Relaxed structures: ZrWMo2S8

In ZrWMo2S8, one S atom in 24 (site 1 of 4) was replaced by N, As or Se. All runs used one cell of 36 atoms, in which the atoms and the lattice relaxed.

ZrWMo2S8 (P-6m2), relaxed in rVV10:
{"group": "P-6m2", "cell": {"a": 3.307, "c": 24.758}, "sites": [["Mo", "2h", "1/3", "2/3", 0.2479], ["S", "2h", "1/3", "2/3", 0.0627], ["S", "2h", "1/3", "2/3", 0.4327], ["S", "2i", "2/3", "1/3", 0.1854], ["S", "2i", "2/3", "1/3", 0.3104], ["W", "1e", "2/3", "1/3", 0], ["Zr", "1f", "2/3", "1/3", 0.5]]}

ZrWMo2S8 (P-6m2), relaxed in HSE06+D3(BJ):
{"group": "P-6m2", "cell": {"a": 3.207, "c": 23.795}, "sites": [["Mo", "2i", "2/3", "1/3", 0.2477], ["S", "2h", "1/3", "2/3", 0.1839], ["S", "2h", "1/3", "2/3", 0.3116], ["S", "2i", "2/3", "1/3", 0.0643], ["S", "2i", "2/3", "1/3", 0.4307], ["W", "1c", "1/3", "2/3", 0], ["Zr", "1d", "1/3", "2/3", 0.5]]}

N substituting for S (site 1 of 4) in ZrWMo2S8 (P-6m2), 1 in 24, relaxed in r2SCAN+D3(BJ):
{"group": "P31m", "cell": {"a": 5.628, "c": 24.622}, "sites": [["Mo", "3c", 0, 0.6666, 0.7526], ["Mo", "3c", 0, 0.6867, 0.2443], ["N", "1a", 0, 0, 0.2048], ["S", "1a", 0, 0, 0.3128], ["S", "1a", 0, 0, 0.6906], ["S", "1a", 0, 0, 0.8147], ["S", "2b", "1/3", "2/3", 0.1829], ["S", "2b", "1/3", "2/3", 0.3042], ["S", "2b", "1/3", "2/3", 0.6905], ["S", "2b", "1/3", "2/3", 0.8146], ["S", "3c", 0, 0.652, 0.4322], ["S", "3c", 0, 0.6665, 0.9386], ["S", "3c", 0, 0.6672, 0.0631], ["S", "3c", 0, 0.6792, 0.5667], ["W", "1a", 0, 0, 0.0007], ["W", "2b", "1/3", "2/3", 0.0008], ["Zr", "1a", 0, 0, 0.4894], ["Zr", "2b", "1/3", "2/3", 0.5043]]}

N substituting for S (site 1 of 4) in ZrWMo2S8 (P-6m2), 1 in 24, relaxed in rVV10:
{"group": "P31m", "cell": {"a": 5.706, "c": 24.752}, "sites": [["Mo", "3c", 0, 0.6666, 0.7527], ["Mo", "3c", 0, 0.6865, 0.2441], ["N", "1a", 0, 0, 0.2047], ["S", "1a", 0, 0, 0.3134], ["S", "1a", 0, 0, 0.6901], ["S", "1a", 0, 0, 0.8153], ["S", "2b", "1/3", "2/3", 0.1821], ["S", "2b", "1/3", "2/3", 0.3047], ["S", "2b", "1/3", "2/3", 0.6899], ["S", "2b", "1/3", "2/3", 0.8153], ["S", "3c", 0, 0.6498, 0.4317], ["S", "3c", 0, 0.6666, 0.938], ["S", "3c", 0, 0.6672, 0.0638], ["S", "3c", 0, 0.6806, 0.5671], ["W", "1a", 0, 0, 0.0008], ["W", "2b", "1/3", "2/3", 0.0009], ["Zr", "1a", 0, 0, 0.4875], ["Zr", "2b", "1/3", "2/3", 0.505]]}

N substituting for S (site 1 of 4) in ZrWMo2S8 (P-6m2), 1 in 24, relaxed in HSE06+D3(BJ):
{"group": "P31m", "cell": {"a": 5.536, "c": 23.776}, "sites": [["Mo", "3c", 0, 0.6665, 0.7527], ["Mo", "3c", 0, 0.6862, 0.2443], ["N", "1a", 0, 0, 0.203], ["S", "1a", 0, 0, 0.3144], ["S", "1a", 0, 0, 0.6889], ["S", "1a", 0, 0, 0.8168], ["S", "2b", "1/3", "2/3", 0.1812], ["S", "2b", "1/3", "2/3", 0.3064], ["S", "2b", "1/3", "2/3", 0.6886], ["S", "2b", "1/3", "2/3", 0.8168], ["S", "3c", 0, 0.649, 0.4296], ["S", "3c", 0, 0.6665, 0.9363], ["S", "3c", 0, 0.6674, 0.0654], ["S", "3c", 0, 0.681, 0.5689], ["W", "1a", 0, 0, 0.0007], ["W", "2b", "1/3", "2/3", 0.0008], ["Zr", "1a", 0, 0, 0.4876], ["Zr", "2b", "1/3", "2/3", 0.5047]]}

As substituting for S (site 1 of 4) in ZrWMo2S8 (P-6m2), 1 in 24, relaxed in r2SCAN+D3(BJ):
{"group": "P31m", "cell": {"a": 5.666, "c": 24.563}, "sites": [["As", "1a", 0, 0, 0.1806], ["Mo", "3c", 0, 0.6625, 0.2483], ["Mo", "3c", 0, 0.6667, 0.7523], ["S", "1a", 0, 0, 0.3082], ["S", "1a", 0, 0, 0.6903], ["S", "1a", 0, 0, 0.8143], ["S", "2b", "1/3", "2/3", 0.1867], ["S", "2b", "1/3", "2/3", 0.3104], ["S", "2b", "1/3", "2/3", 0.6904], ["S", "2b", "1/3", "2/3", 0.8143], ["S", "3c", 0, 0.6525, 0.5665], ["S", "3c", 0, 0.6664, 0.9386], ["S", "3c", 0, 0.6674, 0.0629], ["S", "3c", 0, 0.6791, 0.4323], ["W", "1a", 0, 0, 0.0007], ["W", "2b", "1/3", "2/3", 0.0008], ["Zr", "1a", 0, 0, 0.5092], ["Zr", "2b", "1/3", "2/3", 0.4944]]}

As substituting for S (site 1 of 4) in ZrWMo2S8 (P-6m2), 1 in 24, relaxed in rVV10:
{"group": "P31m", "cell": {"a": 5.745, "c": 24.721}, "sites": [["As", "1a", 0, 0, 0.1799], ["Mo", "3c", 0, 0.6623, 0.2489], ["Mo", "3c", 0, 0.6667, 0.7522], ["S", "1a", 0, 0, 0.3091], ["S", "1a", 0, 0, 0.6896], ["S", "1a", 0, 0, 0.8146], ["S", "2b", "1/3", "2/3", 0.1867], ["S", "2b", "1/3", "2/3", 0.3115], ["S", "2b", "1/3", "2/3", 0.6897], ["S", "2b", "1/3", "2/3", 0.8146], ["S", "3c", 0, 0.6503, 0.5671], ["S", "3c", 0, 0.6664, 0.9375], ["S", "3c", 0, 0.6674, 0.0629], ["S", "3c", 0, 0.6806, 0.4322], ["W", "1a", 0, 0, 0], ["W", "2b", "1/3", "2/3", 0.0002], ["Zr", "1a", 0, 0, 0.5113], ["Zr", "2b", "1/3", "2/3", 0.4938]]}

As substituting for S (site 1 of 4) in ZrWMo2S8 (P-6m2), 1 in 24, relaxed in HSE06+D3(BJ):
{"group": "P31m", "cell": {"a": 5.569, "c": 23.704}, "sites": [["As", "1a", 0, 0, 0.1782], ["Mo", "3c", 0, 0.6619, 0.2478], ["Mo", "3c", 0, 0.6667, 0.7525], ["S", "1a", 0, 0, 0.3098], ["S", "1a", 0, 0, 0.6884], ["S", "1a", 0, 0, 0.8165], ["S", "2b", "1/3", "2/3", 0.1842], ["S", "2b", "1/3", "2/3", 0.3121], ["S", "2b", "1/3", "2/3", 0.6885], ["S", "2b", "1/3", "2/3", 0.8165], ["S", "3c", 0, 0.6511, 0.5689], ["S", "3c", 0, 0.666, 0.9365], ["S", "3c", 0, 0.6681, 0.0655], ["S", "3c", 0, 0.6803, 0.4298], ["W", "1a", 0, 0, 0.0008], ["W", "2b", "1/3", "2/3", 0.0012], ["Zr", "1a", 0, 0, 0.5098], ["Zr", "2b", "1/3", "2/3", 0.494]]}

Se substituting for S (site 1 of 4) in ZrWMo2S8 (P-6m2), 1 in 24, relaxed in r2SCAN+D3(BJ):
{"group": "P31m", "cell": {"a": 5.655, "c": 24.769}, "sites": [["Mo", "3c", 0, 0.6623, 0.2494], ["Mo", "3c", 0, 0.6667, 0.752], ["S", "1a", 0, 0, 0.3096], ["S", "1a", 0, 0, 0.6904], ["S", "1a", 0, 0, 0.8135], ["S", "2b", "1/3", "2/3", 0.1879], ["S", "2b", "1/3", "2/3", 0.3114], ["S", "2b", "1/3", "2/3", 0.6905], ["S", "2b", "1/3", "2/3", 0.8135], ["S", "3c", 0, 0.6526, 0.5672], ["S", "3c", 0, 0.6662, 0.0604], ["S", "3c", 0, 0.6668, 0.937], ["S", "3c", 0, 0.6788, 0.4339], ["Se", "1a", 0, 0, 0.1818], ["W", "1a", 0, 0, 0.9988], ["W", "2b", "1/3", "2/3", 0.9987], ["Zr", "1a", 0, 0, 0.5103], ["Zr", "2b", "1/3", "2/3", 0.4958]]}

Se substituting for S (site 1 of 4) in ZrWMo2S8 (P-6m2), 1 in 24, relaxed in rVV10:
{"group": "P31m", "cell": {"a": 5.734, "c": 24.871}, "sites": [["Mo", "3c", 0, 0.6621, 0.2495], ["Mo", "3c", 0, 0.6667, 0.752], ["S", "1a", 0, 0, 0.3102], ["S", "1a", 0, 0, 0.6897], ["S", "1a", 0, 0, 0.8141], ["S", "2b", "1/3", "2/3", 0.1873], ["S", "2b", "1/3", "2/3", 0.3121], ["S", "2b", "1/3", "2/3", 0.6898], ["S", "2b", "1/3", "2/3", 0.8141], ["S", "3c", 0, 0.6515, 0.5678], ["S", "3c", 0, 0.6661, 0.0611], ["S", "3c", 0, 0.6668, 0.9363], ["S", "3c", 0, 0.6796, 0.4335], ["Se", "1a", 0, 0, 0.1809], ["W", "1a", 0, 0, 0.9987], ["W", "2b", "1/3", "2/3", 0.9986], ["Zr", "1a", 0, 0, 0.5114], ["Zr", "2b", "1/3", "2/3", 0.4954]]}

Se substituting for S (site 1 of 4) in ZrWMo2S8 (P-6m2), 1 in 24, relaxed in HSE06+D3(BJ):
{"group": "P31m", "cell": {"a": 5.56, "c": 23.912}, "sites": [["Mo", "3c", 0, 0.6624, 0.2492], ["Mo", "3c", 0, 0.6667, 0.7521], ["S", "1a", 0, 0, 0.3114], ["S", "1a", 0, 0, 0.6885], ["S", "1a", 0, 0, 0.8156], ["S", "2b", "1/3", "2/3", 0.1856], ["S", "2b", "1/3", "2/3", 0.3132], ["S", "2b", "1/3", "2/3", 0.6886], ["S", "2b", "1/3", "2/3", 0.8156], ["S", "3c", 0, 0.6503, 0.5696], ["S", "3c", 0, 0.666, 0.0629], ["S", "3c", 0, 0.6668, 0.9349], ["S", "3c", 0, 0.6806, 0.4315], ["Se", "1a", 0, 0, 0.1796], ["W", "1a", 0, 0, 0.999], ["W", "2b", "1/3", "2/3", 0.9988], ["Zr", "1a", 0, 0, 0.5114], ["Zr", "2b", "1/3", "2/3", 0.4952]]}
